Relaxed structures: Ir3ZnGa2

Films of Ir3ZnGa2 with (110) faces were cut to different thicknesses. Each has the bulk's composition, and bare surfaces. The in-plane lattice was held at the bulk's, and all atoms relaxed.

Ir3ZnGa2 (P4/mmm), relaxed in PBEsol:
{"group": "P4/mmm", "cell": {"a": 3.007, "c": 9.011}, "sites": [["Ga", "2h", 0.5, 0.5, 0.171], ["Ir", "1a", 0, 0, 0], ["Ir", "2g", 0, 0, 0.3303], ["Zn", "1d", 0.5, 0.5, 0.5]]}

The (110) surface of Ir3ZnGa2 (P4/mmm), 4.3 Å film, relaxed in r2SCAN:
12
Lattice="9.0358 0 0 0 4.2638 0 0 0 15.1264" pbc="T T F"
Ga 1.512 0 6.347
Zn 4.518 0 6.346
Ga 7.523 0 6.347
Ir 0 2.132 6.588
Ir 2.976 2.132 6.642
Ir 6.06 2.132 6.642
Ir 0 0 8.538
Ir 2.976 0 8.485
Ir 6.06 0 8.485
Ga 1.512 2.132 8.78
Zn 4.518 2.132 8.781
Ga 7.523 2.132 8.78

The (110) surface of Ir3ZnGa2 (P4/mmm), 4.3 Å film, relaxed in PBEsol:
12
Lattice="9.0108 0 0 0 4.2528 0 0 0 15.1264" pbc="T T F"
Ga 1.496 0 6.319
Zn 4.505 0 6.313
Ga 7.515 0 6.319
Ir 0 2.126 6.59
Ir 2.967 2.126 6.677
Ir 6.044 2.126 6.677
Ir 2.967 0 8.45
Ir 6.044 0 8.45
Ir 0 0 8.536
Ga 1.496 2.126 8.807
Zn 4.505 2.126 8.813
Ga 7.515 2.126 8.807

The (110) surface of Ir3ZnGa2 (P4/mmm), 6.4 Å film, relaxed in r2SCAN:
18
Lattice="9.0358 0 0 0 4.2638 0 0 0 17.2528" pbc="T T F"
Ga 1.54 0 6.356
Zn 4.518 0 6.381
Ga 7.495 0 6.356
Ir 0 2.132 6.607
Ir 2.988 2.132 6.611
Ir 6.047 2.132 6.611
Ir 0 0 8.626
Ir 2.974 0 8.626
Ir 6.062 0 8.626
Ga 1.514 2.132 8.626
Zn 4.518 2.132 8.626
Ga 7.522 2.132 8.626
Ir 0 2.132 10.646
Ir 2.988 2.132 10.642
Ir 6.047 2.132 10.642
Ga 1.54 0 10.897
Zn 4.518 0 10.871
Ga 7.495 0 10.897

The (110) surface of Ir3ZnGa2 (P4/mmm), 6.4 Å film, relaxed in PBEsol:
18
Lattice="9.0108 0 0 0 4.2528 0 0 0 17.2528" pbc="T T F"
Ga 1.536 0 6.356
Zn 4.505 0 6.379
Ga 7.475 0 6.356
Ir 0 2.126 6.61
Ir 2.986 2.126 6.619
Ir 6.025 2.126 6.619
Ir 0 0 8.626
Ir 2.969 0 8.626
Ir 6.042 0 8.626
Ga 1.508 2.126 8.626
Zn 4.505 2.126 8.626
Ga 7.503 2.126 8.626
Ir 0 2.126 10.643
Ir 2.986 2.126 10.634
Ir 6.025 2.126 10.634
Ga 1.536 0 10.897
Zn 4.505 0 10.873
Ga 7.475 0 10.897

The (110) surface of Ir3ZnGa2 (P4/mmm), 8.5 Å film, relaxed in r2SCAN:
24
Lattice="9.0358 0 0 0 4.2638 0 0 0 19.3791" pbc="T T F"
Ga 1.535 0 6.319
Ga 7.501 0 6.319
Zn 4.518 0 6.375
Ir 0 2.132 6.614
Ir 2.993 2.132 6.603
Ir 6.042 2.132 6.603
Ir 2.975 0 8.647
Ir 6.061 0 8.647
Ga 1.526 2.132 8.627
Zn 4.518 2.132 8.649
Ga 7.51 2.132 8.627
Ir 0 0 8.66
Zn 4.518 0 10.73
Ir 0 2.132 10.719
Ir 2.975 2.132 10.733
Ir 6.061 2.132 10.733
Ga 1.526 0 10.752
Ga 7.51 0 10.752
Ir 0 0 12.765
Ir 2.993 0 12.777
Ir 6.042 0 12.777
Zn 4.518 2.132 13.004
Ga 1.535 2.132 13.06
Ga 7.501 2.132 13.06

The (110) surface of Ir3ZnGa2 (P4/mmm), 8.5 Å film, relaxed in PBEsol:
24
Lattice="9.0108 0 0 0 4.2528 0 0 0 19.3791" pbc="T T F"
Ga 1.532 0 6.318
Ga 7.479 0 6.318
Zn 4.505 0 6.367
Ir 0 2.126 6.622
Ir 2.994 2.126 6.618
Ir 6.017 2.126 6.618
Ir 2.969 0 8.641
Ir 6.042 0 8.641
Ga 1.521 2.126 8.637
Ga 7.49 2.126 8.637
Ir 0 0 8.656
Zn 4.505 2.126 8.664
Ga 1.521 0 10.742
Zn 4.505 0 10.715
Ga 7.49 0 10.742
Ir 0 2.126 10.723
Ir 2.969 2.126 10.739
Ir 6.042 2.126 10.739
Ir 0 0 12.757
Ir 2.994 0 12.762
Ir 6.017 0 12.762
Zn 4.505 2.126 13.012
Ga 1.532 2.126 13.061
Ga 7.479 2.126 13.061
